Relaxed structures: Rb2HfClBr5

In Rb2HfClBr5, one Br atom in 20 (5-fold site) was replaced by S, Se or Te. All runs used one cell of 36 atoms, in which the atoms and the lattice relaxed.

Rb2HfClBr5 (I4mm), relaxed in HSE06:
{"group": "I4mm", "cell": {"a": 7.69, "c": 10.73}, "sites": [["Br", "2a", 0, 0, 0.5075], ["Br", "8c", 0.2407, 0.2407, 0.7494], ["Cl", "2a", 0, 0, 0.9782], ["Hf", "2a", 0, 0, 0.7515], ["Rb", "4b", 0, 0.5, 0.4997]]}

S substituting for Br (5-fold site) in Rb2HfClBr5 (I4mm), 1 in 20, spin-polarized, relaxed in HSE06:
36
Lattice="-7.9047 -7.9047 0 -7.6782 7.6782 -0.0801 0.0578 7.8469 -10.6395" pbc="T T T"
Br -11.284 3.379 -10.622
Rb -7.696 3.865 -10.608
Rb -3.865 7.696 -10.608
Br -11.386 11.386 -10.615
Br -13.491 5.586 -8.63
Br -5.752 5.752 -8.244
Hf -11.681 3.776 -8.066
Br -9.827 5.638 -8.072
Br -5.638 9.827 -8.072
Br -5.762 2.049 -7.958
Br -2.049 5.762 -7.958
Hf -3.904 3.904 -7.93
Br -9.75 9.75 -7.744
Br -9.881 1.977 -7.496
Cl -12.058 4.153 -5.686
Cl -4.136 4.136 -5.524
Rb -15.455 3.709 -5.391
Rb -11.614 7.55 -5.391
Br -7.533 -0.372 -5.282
Rb -7.647 3.861 -5.284
Br -7.592 7.592 -5.288
Rb -3.861 7.647 -5.284
S -1.67 1.67 -3.462
Br -9.62 1.715 -3.069
Br -9.634 -1.985 -2.696
Hf -7.788 -0.117 -2.699
Br -5.92 1.73 -2.696
Br -13.659 1.577 -2.607
Br -9.482 5.754 -2.607
Hf -7.74 7.74 -2.639
Br -5.873 5.873 -2.381
Br -5.956 -1.949 -2.341
Cl -8.042 0.137 -0.284
Cl -0.565 0.565 -0.262
Rb -11.545 -0.127 -0.1
Rb -7.778 3.64 -0.1

S substituting for Br (5-fold site) in Rb2HfClBr5 (I4mm), 1 in 20, spin-polarized, relaxed in PBEsol:
36
Lattice="-7.6701 -7.6701 0 -7.4522 7.4522 -0.0886 0.0476 7.6225 -10.32" pbc="T T T"
Br -11.148 11.148 -10.367
Rb -7.468 3.792 -10.309
Rb -3.792 7.468 -10.309
Br -13.142 5.472 -8.357
Br -5.642 5.642 -7.855
Hf -11.334 3.663 -7.848
Br -9.494 5.519 -7.848
Br -5.519 9.494 -7.848
Br -5.636 1.947 -7.722
Hf -3.791 3.791 -7.68
Br -1.947 5.636 -7.722
Br -9.415 9.415 -7.646
Br -9.541 1.871 -7.324
Cl -11.669 3.999 -5.468
Cl -3.931 3.931 -5.279
Br -7.362 -0.308 -5.213
Rb -15.02 3.605 -5.249
Rb -11.275 7.349 -5.249
Br -7.475 7.475 -5.176
Rb -7.431 3.766 -5.123
Rb -3.766 7.431 -5.123
S -1.666 1.666 -3.293
Br -9.38 1.71 -2.906
Br -9.388 -1.976 -2.629
Hf -7.549 -0.121 -2.64
Br -5.694 1.717 -2.629
Br -13.212 1.574 -2.516
Br -9.244 5.542 -2.516
Hf -7.534 7.534 -2.501
Br -5.722 -1.948 -2.385
Br -5.664 5.664 -2.426
Cl -7.725 0.055 -0.219
Rb -11.189 -0.108 -0.103
Cl -0.503 0.503 -0.105
Br -3.35 3.35 -0.08
Rb -7.562 3.518 -0.103

S substituting for Br (5-fold site) in Rb2HfClBr5 (I4mm), 1 in 20, spin-polarized, relaxed in r2SCAN:
36
Lattice="-7.7671 -7.7671 0 -7.5448 7.5448 -0.0751 0.0591 7.708 -10.4383" pbc="T T T"
Br -11.254 11.254 -10.461
Rb -7.562 3.813 -10.43
Rb -3.813 7.562 -10.43
Br -13.286 5.519 -8.396
Br -5.685 5.685 -7.981
Hf -11.462 3.695 -7.92
Br -9.612 5.561 -7.922
Br -5.561 9.612 -7.922
Br -5.68 1.97 -7.813
Hf -3.828 3.828 -7.777
Br -1.97 5.68 -7.813
Br -9.534 9.534 -7.698
Br -9.653 1.886 -7.438
Cl -11.772 4.005 -5.52
Cl -3.987 3.987 -5.363
Rb -15.194 3.645 -5.291
Rb -11.412 7.427 -5.291
Br -7.453 -0.314 -5.25
Rb -7.529 3.813 -5.19
Br -7.548 7.548 -5.209
Rb -3.813 7.529 -5.19
S -1.717 1.717 -3.237
Br -9.487 1.72 -2.933
Br -9.497 -1.984 -2.655
Hf -7.646 -0.121 -2.662
Br -5.783 1.73 -2.655
Br -13.402 1.595 -2.564
Br -9.362 5.634 -2.564
Hf -7.624 7.624 -2.549
Br -5.808 -1.959 -2.41
Br -5.746 5.746 -2.383
Cl -7.821 0.054 -0.229
Rb -11.336 -0.113 -0.093
Cl -0.485 0.485 -0.144
Br -3.413 3.413 -0.057
Rb -7.654 3.569 -0.093

Se substituting for Br (5-fold site) in Rb2HfClBr5 (I4mm), 1 in 20, spin-polarized, relaxed in HSE06:
36
Lattice="-7.9408 -7.9408 0 -7.6907 7.6907 -0.0899 0.0626 7.8783 -10.6141" pbc="T T T"
Br -11.31 3.369 -10.617
Rb -7.717 3.831 -10.624
Rb -3.831 7.717 -10.624
Br -11.367 11.367 -10.606
Br -13.51 5.569 -8.597
Br -5.764 5.764 -8.312
Hf -11.695 3.754 -8.056
Br -9.846 5.622 -8.063
Br -5.622 9.846 -8.063
Br -5.775 2.06 -7.947
Hf -3.924 3.924 -7.92
Br -2.06 5.775 -7.947
Br -9.787 9.787 -7.658
Br -9.897 1.956 -7.501
Cl -12.065 4.124 -5.671
Cl -4.211 4.211 -5.527
Rb -15.458 3.743 -5.408
Rb -11.684 7.517 -5.408
Br -7.554 -0.387 -5.285
Rb -7.68 3.876 -5.296
Br -7.6 7.6 -5.258
Rb -3.876 7.68 -5.296
Se -1.8 1.8 -3.313
Br -9.659 1.718 -3.112
Br -9.678 -1.974 -2.703
Hf -7.835 -0.106 -2.703
Br -5.966 1.737 -2.703
Br -13.693 1.541 -2.613
Br -9.482 5.752 -2.613
Hf -7.732 7.732 -2.626
Br -5.999 -1.941 -2.324
Br -5.875 5.875 -2.333
Cl -8.105 0.164 -0.294
Cl -0.504 0.504 -0.217
Rb -11.585 -0.151 -0.093
Rb -7.79 3.644 -0.093

Se substituting for Br (5-fold site) in Rb2HfClBr5 (I4mm), 1 in 20, spin-polarized, relaxed in PBEsol:
36
Lattice="-7.694 -7.694 0 -7.4736 7.4736 -0.1197 0.0271 7.6669 -10.2879" pbc="T T T"
Br -11.186 11.186 -10.392
Br -13.167 5.473 -8.388
Hf -11.363 3.669 -7.851
Br -9.526 5.527 -7.857
Br -5.672 5.672 -7.873
Br -5.527 9.526 -7.857
Br -5.661 1.971 -7.712
Hf -3.824 3.824 -7.677
Br -1.971 5.661 -7.712
Br -9.466 9.466 -7.643
Br -9.574 1.88 -7.313
Cl -11.717 4.023 -5.478
Rb -15.068 3.632 -5.27
Cl -3.976 3.976 -5.277
Rb -11.326 7.374 -5.27
Br -7.374 -0.32 -5.232
Rb -7.458 3.813 -5.14
Rb -3.813 7.458 -5.14
Br -7.575 7.575 -5.133
Br -9.421 1.727 -2.966
Se -1.82 1.82 -3.012
Br -9.436 -1.948 -2.65
Hf -7.594 -0.1 -2.662
Br -5.746 1.742 -2.65
Br -13.246 1.562 -2.536
Br -9.256 5.552 -2.536
Hf -7.542 7.542 -2.479
Br -5.763 -1.931 -2.379
Br -5.677 5.677 -2.444
Cl -7.783 0.089 -0.244
Rb -11.216 -0.102 -0.127
Br -3.323 3.323 -0.126
Rb -7.592 3.522 -0.127
Rb -7.534 -3.888 -0.029
Rb -3.806 -0.16 -0.029
Cl -0.4 0.4 -0.025

Se substituting for Br (5-fold site) in Rb2HfClBr5 (I4mm), 1 in 20, spin-polarized, relaxed in r2SCAN:
36
Lattice="-7.8015 -7.8015 0 -7.5662 7.5662 -0.0803 0.0616 7.7399 -10.4022" pbc="T T T"
Br -11.259 11.259 -10.447
Br -13.314 5.513 -8.378
Br -5.701 5.701 -8.023
Hf -11.49 3.689 -7.896
Br -9.643 5.559 -7.9
Br -5.559 9.643 -7.9
Br -5.696 1.983 -7.795
Hf -3.849 3.849 -7.761
Br -1.983 5.696 -7.795
Br -9.577 9.577 -7.621
Br -9.684 1.883 -7.411
Cl -11.808 4.007 -5.498
Cl -4.05 4.05 -5.353
Rb -15.212 3.673 -5.294
Rb -11.474 7.41 -5.294
Br -7.471 -0.331 -5.247
Rb -7.551 3.833 -5.191
Br -7.567 7.567 -5.174
Rb -3.833 7.551 -5.191
Se -1.831 1.831 -3.087
Br -9.53 1.729 -2.978
Br -9.546 -1.966 -2.656
Hf -7.696 -0.106 -2.661
Br -5.835 1.744 -2.656
Br -13.439 1.567 -2.563
Br -9.368 5.637 -2.563
Hf -7.621 7.621 -2.53
Br -5.853 -1.949 -2.376
Br -5.75 5.75 -2.349
Cl -7.892 0.091 -0.233
Rb -11.379 -0.121 -0.086
Cl -0.416 0.416 -0.101
Br -3.408 3.408 -0.071
Rb -7.681 3.578 -0.086
Rb -7.649 -3.957 -0.023
Rb -3.844 -0.152 -0.023

Te substituting for Br (5-fold site) in Rb2HfClBr5 (I4mm), 1 in 20, spin-polarized, relaxed in HSE06:
36
Lattice="-7.6458 -7.6458 0 -7.7289 7.7289 0.0341 -0.0175 7.6634 -10.9099" pbc="T T T"
Rb -7.692 3.936 -10.796
Rb -3.936 7.692 -10.796
Br -11.512 11.512 -10.783
Br -11.618 3.972 -10.719
Br -5.707 5.707 -8.324
Br -9.689 2.044 -8.212
Br -5.706 2.005 -8.218
Hf -3.853 3.853 -8.198
Br -2.005 5.706 -8.218
Hf -11.539 3.894 -8.106
Br -9.69 5.745 -8.135
Br -9.733 9.733 -8.067
Br -5.745 9.69 -8.135
Br -13.393 5.747 -8.036
Cl -3.948 3.948 -5.771
Cl -11.494 3.848 -5.672
Rb -11.565 7.697 -5.533
Rb -7.697 11.565 -5.533
Rb -7.631 3.866 -5.443
Rb -3.866 7.631 -5.443
Br -7.683 0.037 -5.316
Br -7.569 7.569 -5.325
Br -5.79 5.79 -2.77
Br -9.528 -1.814 -2.708
Br -5.839 -1.807 -2.688
Hf -7.685 0.04 -2.689
Br -9.54 1.894 -2.733
Br -5.832 1.882 -2.708
Te -1.943 1.943 -2.719
Br -13.649 2.024 -2.7
Br -9.67 6.003 -2.7
Hf -7.656 7.656 -2.69
Cl -7.497 7.497 -0.253
Cl -7.712 0.066 -0.25
Rb -11.57 0.039 0.003
Rb -7.685 3.924 0.003

Te substituting for Br (5-fold site) in Rb2HfClBr5 (I4mm), 1 in 20, spin-polarized, relaxed in PBEsol:
36
Lattice="-7.4188 -7.4188 0 -7.4958 7.4958 0.0283 -0.0188 7.4375 -10.6266" pbc="T T T"
Br -11.185 11.185 -10.559
Br -11.259 3.84 -10.498
Rb -7.457 3.789 -10.522
Rb -3.789 7.457 -10.522
Br -5.577 5.577 -8.078
Br -9.352 1.933 -7.99
Br -5.574 1.897 -8.002
Hf -3.736 3.736 -7.979
Br -1.897 5.574 -8.002
Hf -11.192 3.773 -7.902
Br -13.033 5.615 -7.851
Br -9.352 5.611 -7.935
Br -9.392 9.392 -7.897
Br -5.611 9.352 -7.935
Cl -3.808 3.808 -5.563
Cl -11.157 3.738 -5.475
Rb -11.208 7.473 -5.39
Rb -7.473 11.208 -5.39
Rb -7.416 3.758 -5.311
Rb -3.758 7.416 -5.311
Br -7.456 0.038 -5.233
Br -7.358 7.358 -5.237
Br -9.29 1.871 -2.657
Te -1.954 1.954 -2.659
Br -5.598 5.598 -2.692
Br -9.275 -1.825 -2.646
Br -5.614 -1.805 -2.637
Hf -7.443 0.024 -2.623
Br -5.594 1.856 -2.646
Br -13.214 2.027 -2.63
Br -9.445 5.795 -2.63
Hf -7.459 7.459 -2.615
Cl -7.47 0.051 -0.195
Cl -7.298 7.298 -0.187
Rb -11.22 0.039 0.011
Rb -7.458 3.801 0.011

Te substituting for Br (5-fold site) in Rb2HfClBr5 (I4mm), 1 in 20, spin-polarized, relaxed in r2SCAN:
36
Lattice="-7.5435 -7.5435 0 -7.611 7.611 0.0301 -0.0126 7.5561 -10.7284" pbc="T T T"
Br -11.45 3.907 -10.587
Rb -7.565 3.865 -10.625
Rb -3.865 7.565 -10.625
Br -11.36 11.36 -10.643
Br -5.648 5.648 -8.152
Br -5.644 1.944 -8.076
Br -9.521 1.978 -8.083
Hf -3.795 3.795 -8.052
Br -1.944 5.644 -8.076
Hf -11.371 3.828 -7.981
Br -9.52 5.676 -8.01
Br -5.676 9.52 -8.01
Br -9.556 9.556 -7.963
Br -13.223 5.68 -7.917
Cl -3.871 3.871 -5.627
Cl -11.329 3.786 -5.542
Rb -7.543 3.814 -5.364
Rb -3.814 7.543 -5.364
Rb -11.398 7.577 -5.434
Rb -7.577 11.398 -5.434
Br -7.581 0.038 -5.271
Br -7.471 7.471 -5.279
Br -9.416 -1.823 -2.669
Br -5.731 -1.813 -2.66
Br -9.431 1.887 -2.682
Br -5.721 1.872 -2.669
Te -1.945 1.945 -2.674
Br -13.408 1.994 -2.657
Br -5.681 5.681 -2.727
Br -9.538 5.864 -2.657
Hf -7.576 0.033 -2.648
Hf -7.547 7.547 -2.643
Cl -7.596 0.053 -0.206
Cl -7.398 7.398 -0.201
Rb -11.395 0.036 0.011
Rb -7.58 3.851 0.011
